Computed properties of SrGe4Se4S (Immm)

SrGe4Se4S was derived from SrPb4Se5 (Immm) by replacing 20% of the Se by S in an ordered pattern, then replacing Pb by Ge.

How was it computed?
The geometry is from HSE06 (VASP, 520 eV cutoff) under symmetry constraints. Values from r2SCAN (VASP), the machine-learned potential PET-OMat-S and PBEsol (GPAW) follow a separate relaxation.

Computing times, on virtual CPUs of a shared AMD EPYC server
Method | k-points | One run
HSE06 (VASP) | 3×3×3 | not given
PBEsol (GPAW) | 7×7×7 | 5.1 min on 8 CPUs
r2SCAN (VASP) | 7×7×7 | not given
PET-OMat-S | n/a | under 1 s on 1 CPU
One run is the wall time to compute the 10-atom cell from scratch, at fixed geometry with those k-points, plus any analysis of its bands, orbitals and charges, which differs between methods. Semilocal runs correct the energies, forces and stresses of HSE06 (VASP) for a coarse k-mesh, and a single run's time leaves them out.

A machine-learned potential finds that this structure, once disturbed, distorts and gains at least 39 meV per atom. The formation energy's elemental references include the S8 molecule. The HSE06 k-mesh is coarse, which can put its gap about 0.1 eV off.

Where are the atoms?
data_SrGe4Se4S
_symmetry_space_group_name_H-M 'Immm'
_symmetry_Int_Tables_number 71
_cell_length_a 4.039
_cell_length_b 5.708
_cell_length_c 20.387
_cell_angle_alpha 90
_cell_angle_beta 90
_cell_angle_gamma 90
loop_
_atom_site_label
_atom_site_fract_x
_atom_site_fract_y
_atom_site_fract_z
S1 0 0.5 0
Se1 0.5 0 0.1114
Se2 0 0.5 0.1958
Sr1 0 0 0
Ge1 0 0 0.2032
Ge2 0 0 0.3992

Sr has 2 S at 2.85 and 4 Se at 3.04 Å.

What does the calculation predict?
Band gap (eV): HSE06 gives 0.95, r2SCAN gives 0.69, PBEsol gives 0.43
Formation energy (eV/atom): HSE06 gives −0.519, r2SCAN gives −0.538, PET-OMat-S gives −0.540, PBEsol gives −0.574
Volume per atom (Å³): HSE06 gives 23.50, r2SCAN gives 23.60, PET-OMat-S gives 24.09, PBEsol gives 22.76

In HSE06 the gap is indirect.

What is known of its stability?
At 0 K, PET-OMat-S finds it unstable, with imaginary vibration at the zone centre (down to 121i cm⁻¹).